Relaxed structures: Ag3TiF7

One point defect at a time was put into Ag3TiF7: F interstitial; H interstitial; Ar interstitial. The perfect cell has 33 atoms. Its lattice was held, and the atoms relaxed.

Ag3TiF7 (R3m), relaxed in r2SCAN+rVV10:
{"group": "R3m", "cell": {"a": 7.14, "c": 9.672}, "sites": [["Ag", "9b", 0.0578, 0.5289, 0.6668], ["F", "3a", 0, 0, 0.424], ["F", "9b", 0.0953, 0.5476, 0.4247], ["F", "9b", 0.1823, 0.3647, 0.2422], ["Ti", "3a", 0, 0, 0.6218]]}

A neutral F interstitial in Ag3TiF7 (R3m), 33-atom cell, spin-polarized, relaxed in r2SCAN:
{"group": "P3m1", "cell": {"a": 7.201, "c": 9.724}, "sites": [["Ag", "3d", 0.0519, 0.526, 0.6754], ["Ag", "3d", 0.1666, 0.3333, 0.0077], ["Ag", "3d", 0.3909, 0.1955, 0.3373], ["F", "1a", 0, 0, 0.4235], ["F", "1a", 0, 0, 0.9834], ["F", "1b", "1/3", "2/3", 0.0935], ["F", "1c", "2/3", "1/3", 0.7696], ["F", "3d", 0.0964, 0.5482, 0.4386], ["F", "3d", 0.1208, 0.2415, 0.7489], ["F", "3d", 0.1881, 0.3763, 0.2539], ["F", "3d", 0.3033, 0.1517, 0.572], ["F", "3d", 0.4316, 0.2158, 0.099], ["F", "3d", 0.5167, 0.0333, 0.9161], ["Ti", "1a", 0, 0, 0.6209], ["Ti", "1b", "1/3", "2/3", 0.3114], ["Ti", "1c", "2/3", "1/3", 0.9665]]}

A neutral F interstitial in Ag3TiF7 (R3m), 33-atom cell, spin-polarized, relaxed in PBEsol:
{"group": "P3m1", "cell": {"a": 7.184, "c": 9.622}, "sites": [["Ag", "3d", 0.06, 0.53, 0.677], ["Ag", "3d", 0.1663, 0.3327, 0.008], ["Ag", "3d", 0.398, 0.199, 0.3374], ["F", "1a", 0, 0, 0.4197], ["F", "1a", 0, 0, 0.9839], ["F", "1b", "1/3", "2/3", 0.0902], ["F", "1c", "2/3", "1/3", 0.7687], ["F", "3d", 0.0967, 0.5484, 0.4415], ["F", "3d", 0.1206, 0.2412, 0.7478], ["F", "3d", 0.1885, 0.3769, 0.2543], ["F", "3d", 0.3045, 0.1522, 0.5697], ["F", "3d", 0.4315, 0.2157, 0.1007], ["F", "3d", 0.5161, 0.0323, 0.9162], ["Ti", "1a", 0, 0, 0.6174], ["Ti", "1b", "1/3", "2/3", 0.3125], ["Ti", "1c", "2/3", "1/3", 0.9661]]}

A neutral F interstitial in Ag3TiF7 (R3m), 33-atom cell, spin-polarized, relaxed in r2SCAN+rVV10:
{"group": "P3m1", "cell": {"a": 7.14, "c": 9.672}, "sites": [["Ag", "3d", 0.0551, 0.5276, 0.6752], ["Ag", "3d", 0.1668, 0.3336, 0.0081], ["Ag", "3d", 0.3927, 0.1964, 0.3371], ["F", "1a", 0, 0, 0.4229], ["F", "1a", 0, 0, 0.9811], ["F", "1b", "1/3", "2/3", 0.0961], ["F", "1c", "2/3", "1/3", 0.7671], ["F", "3d", 0.0953, 0.5476, 0.4391], ["F", "3d", 0.121, 0.242, 0.7507], ["F", "3d", 0.1865, 0.3729, 0.2546], ["F", "3d", 0.3052, 0.1526, 0.5726], ["F", "3d", 0.4303, 0.2151, 0.0984], ["F", "3d", 0.5159, 0.0317, 0.9147], ["Ti", "1a", 0, 0, 0.6212], ["Ti", "1b", "1/3", "2/3", 0.3112], ["Ti", "1c", "2/3", "1/3", 0.9648]]}

A neutral H interstitial in Ag3TiF7 (R3m), 33-atom cell, relaxed in r2SCAN:
34
Lattice="-3.6003 6.2359 0 -3.6003 -6.2359 0 0 0 9.724" pbc="T T T"
Ag -3.611 -4.644 0.021
Ag -1.321 -0.678 0.021
F -3.481 -2.075 0.107
F -4.902 1.447 0.95
F -3.641 3.631 0.95
F -2.358 1.434 1.049
F -4.954 -1.224 2.216
F -3.585 -3.656 2.263
F -2.164 -1.195 2.263
Ti -3.564 -2.027 3.136
Ag -5.044 1.255 3.221
Ag -3.546 3.849 3.221
Ag -2.088 1.278 3.29
F -3.571 -6.18 4.026
F -4.857 -2.768 4.31
F -2.233 -2.795 4.253
F -3.568 -0.537 4.31
F -5.544 0.975 5.519
F -3.553 4.423 5.519
F -1.567 0.977 5.557
Ti -7.147 0.041 5.986
Ag -2.057 -2.897 6.544
Ag -5.047 -2.92 6.649
Ag -3.532 -0.296 6.649
F -3.534 -4.726 7.31
F -5.848 -0.708 7.271
F -1.212 -0.704 7.31
F -3.594 2.148 7.475
F -5.232 3.093 8.862
F -3.54 0.302 8.963
F -1.968 3.024 8.963
H -2.708 -2.521 9.426
Ti -3.568 2.133 9.403
Ag -5.734 -0.774 9.66

A neutral H interstitial in Ag3TiF7 (R3m), 33-atom cell, relaxed in PBEsol:
34
Lattice="-3.592 6.2215 0 -3.592 -6.2215 0 0 0 9.6217" pbc="T T T"
Ag -3.602 -4.638 0.021
Ag -1.314 -0.675 0.021
F -3.452 -2.082 0.126
F -4.892 1.449 0.951
F -2.342 1.425 1.042
F -3.638 3.621 0.951
F -3.586 -3.664 2.246
F -4.957 -1.213 2.176
F -2.149 -1.176 2.246
Ti -3.564 -2.018 3.08
Ag -4.993 1.281 3.2
Ag -3.543 3.792 3.2
Ag -2.124 1.298 3.267
F -3.562 -6.166 3.963
F -2.24 -2.782 4.216
F -4.851 -2.75 4.273
F -3.574 -0.537 4.273
F -5.532 0.982 5.454
F -1.57 0.979 5.489
F -3.554 4.409 5.454
Ti -7.134 0.043 5.903
Ag -2.088 -2.87 6.471
Ag -4.982 -2.886 6.586
Ag -3.521 -0.355 6.586
F -3.532 -4.715 7.242
F -5.836 -0.706 7.196
F -1.212 -0.697 7.242
F -3.568 2.133 7.383
F -5.214 3.082 8.746
F -3.544 0.288 8.87
F -1.959 3.034 8.87
H -2.664 -2.537 9.328
Ti -3.551 2.123 9.292
Ag -5.743 -0.759 9.554

A neutral H interstitial in Ag3TiF7 (R3m), 33-atom cell, relaxed in r2SCAN+rVV10:
34
Lattice="-3.5698 6.1831 0 -3.5698 -6.1831 0 0 0 9.6722" pbc="T T T"
Ag -3.577 -4.603 0.016
Ag -1.31 -0.676 0.016
F -3.466 -2.049 0.184
F -4.862 1.426 0.938
F -3.604 3.606 0.938
F -2.329 1.417 1.03
F -4.933 -1.202 2.207
F -3.551 -3.661 2.255
F -2.112 -1.169 2.255
Ti -3.526 -2.014 3.096
Ag -4.988 1.244 3.205
Ag -3.509 3.805 3.205
Ag -2.074 1.269 3.267
F -3.539 -6.129 3.999
F -2.205 -2.777 4.225
F -4.813 -2.749 4.281
F -3.534 -0.533 4.281
F -5.484 0.971 5.496
F -1.566 0.976 5.533
F -3.521 4.371 5.496
Ti -7.087 0.041 5.956
Ag -2.061 -2.86 6.505
Ag -4.997 -2.886 6.599
Ag -3.507 -0.305 6.599
F -3.505 -4.682 7.285
F -5.8 -0.701 7.25
F -1.205 -0.699 7.285
F -3.583 2.141 7.417
F -5.215 3.083 8.817
F -3.503 0.285 8.895
F -1.936 2.999 8.895
Ti -3.541 2.116 9.337
H -2.706 -2.488 9.413
Ag -5.677 -0.773 9.609

A neutral Ar interstitial in Ag3TiF7 (R3m), 33-atom cell, relaxed in r2SCAN:
34
Lattice="-3.6003 6.2359 0 -3.6003 -6.2359 0 0 0 9.724" pbc="T T T"
Ag -1.448 -0.664 0.14
Ag -3.693 -4.415 0.171
F -3.451 3.957 0.392
F -3.382 1.635 1.243
F -3.583 -1.23 1.355
F -4.606 -3.288 1.985
Ar -6.128 -0.049 2.115
F -2.192 -3.488 2.298
F -1.591 -1.134 2.685
Ag -3.344 3.587 2.845
Ti -3.309 -2.134 2.985
Ag -1.933 1.155 3.249
F -3.719 -0.436 3.796
F -4.735 -2.614 4.206
Ag -4.701 1.633 4.23
F -3.531 -5.203 4.595
F -2.318 -2.565 4.592
F -3.475 4.692 4.978
F -1.962 0.671 5.648
Ti -0.181 -0.127 6.12
F -5.472 0.465 6.082
Ag -1.828 3.066 6.342
Ag -3.689 -0.699 6.597
Ag -2.579 -3.282 6.775
F -1.514 -1.189 7.034
F -3.934 2.361 7.342
F -6.396 -1.223 7.418
F -3.864 -5.051 7.489
F -2.988 0.482 8.747
F -1.963 2.672 8.797
F -1.88 -2.97 9.122
Ag -4.775 -1.383 9.121
Ti -3.82 2.223 9.234
F -5.247 0.933 9.292

A neutral Ar interstitial in Ag3TiF7 (R3m), 33-atom cell, relaxed in PBEsol:
34
Lattice="-3.592 6.2215 0 -3.592 -6.2215 0 0 0 9.6217" pbc="T T T"
Ag -1.443 -0.726 0.07
Ag -3.702 -4.477 0.207
F -3.349 3.927 0.271
F -3.19 1.613 1.156
F -3.771 -1.333 1.307
F -4.314 -3.538 2.156
Ar -6.164 0.128 2.303
F -1.96 -3.361 2.535
F -1.645 -0.995 2.482
Ag -3.277 3.621 2.672
Ti -3.261 -2.023 2.954
Ag -1.97 1.242 3.378
F -3.634 -0.236 3.659
F -4.9 -2.204 3.977
Ag -4.49 1.993 4.562
F -2.506 -2.329 4.695
F -3.709 4.937 4.673
F -3.698 -4.76 4.95
F -5.479 0.373 5.81
F -2.031 0.516 5.756
Ag -1.954 2.865 5.936
Ti -0.194 -0.162 6.091
Ag -3.748 -0.869 6.397
Ag -2.732 -3.301 6.87
F -6.235 -1.457 7.039
F -1.402 -1.309 7.052
F -4.03 2.261 7.199
F -3.696 -5.283 7.612
F -1.944 2.554 8.532
F -3.001 0.372 8.557
Ag -4.747 -1.494 8.881
F -1.847 -3.071 9.121
Ti -3.774 2.116 9.087
F -5.176 0.828 9.297

A neutral Ar interstitial in Ag3TiF7 (R3m), 33-atom cell, relaxed in r2SCAN+rVV10:
34
Lattice="-3.5698 6.1831 0 -3.5698 -6.1831 0 0 0 9.6722" pbc="T T T"
Ag -1.401 -0.645 0.095
Ag -3.665 -4.368 0.206
F -3.398 3.927 0.369
F -3.34 1.606 1.22
F -3.508 -1.157 1.336
F -4.583 -3.179 1.945
Ar -6.054 -0.018 2.137
F -2.171 -3.438 2.312
F -1.551 -1.086 2.689
Ag -3.316 3.562 2.793
Ti -3.27 -2.062 2.969
Ag -1.882 1.184 3.222
F -3.697 -0.369 3.773
F -4.696 -2.559 4.175
Ag -4.607 1.702 4.325
F -3.507 -5.111 4.615
F -2.305 -2.482 4.599
F -3.439 4.649 4.922
F -1.97 0.617 5.623
Ti -0.189 -0.157 6.1
F -5.435 0.452 6.083
Ag -1.851 2.978 6.251
Ag -3.684 -0.776 6.528
Ag -2.612 -3.308 6.757
F -1.506 -1.237 7.005
F -3.93 2.33 7.271
F -6.331 -1.274 7.367
F -3.86 -5.08 7.507
F -2.98 0.45 8.658
F -1.947 2.622 8.713
F -1.874 -2.948 9.088
Ag -4.704 -1.411 9.074
F -5.221 0.901 9.232
Ti -3.792 2.185 9.164
